Crystal record: Cs2SnSiO4 (P-3m1)

Cs2SnSiO4 was built from Cs2PbSiO4 (P-3m1; itself made from CsInO2 by substitution) by replacing Pb by Sn.

Method
We optimised the atoms and lattice with plane-wave PBEsol in GPAW, keeping the symmetry. For comparison we relaxed it with the machine-learned potential MACE-MPA-0.

Computing times, on virtual CPUs of a shared server
Method | k-points | One run
PBEsol (GPAW) | 13×13×3 | 2.6 min on 6 CPUs
r2SCAN (VASP) | 13×13×3 | not given
MACE-MPA-0 | n/a | under 1 s on 1 CPU
One run is the wall time to compute the 8-atom cell from scratch, at fixed geometry with those k-points, plus any analysis of its bands, orbitals and charges, which differs between methods.

A machine-learned potential finds that this structure, once disturbed, distorts and gains at least 663 meV per atom. The density of states is a broadened average over interpolated bands, and can be 20% or more from the value at the Fermi level itself.

Structure
The crystal is trigonal (P-3m1). Its primitive cell in extended XYZ format, in Å:
8
Lattice="3.403 0 0 -1.7015 2.9471 0 0 0 13.0274" pbc="T T T"
O 0 1.965 7.366
O 0 1.965 11.914
O 1.702 0.982 1.113
O 1.702 0.982 5.662
Si 0 0 6.514
Cs 0 1.965 3.431
Cs 1.702 0.982 9.596
Sn 0 0 0

Stability
At 0 K, MACE-MPA-0 finds it unstable against strain.

Properties
Property | Method and value
Formation energy (eV/atom) | PBEsol gives −1.188, MACE-MPA-0 gives −1.237
Volume per atom (Å³) | PBEsol gives 16.33, MACE-MPA-0 gives 16.87
Density of states at E_F (states/eV per atom) | PBEsol gives 0.35

It has no band gap in PBEsol, and the states at the Fermi level are mainly O p and Sn s.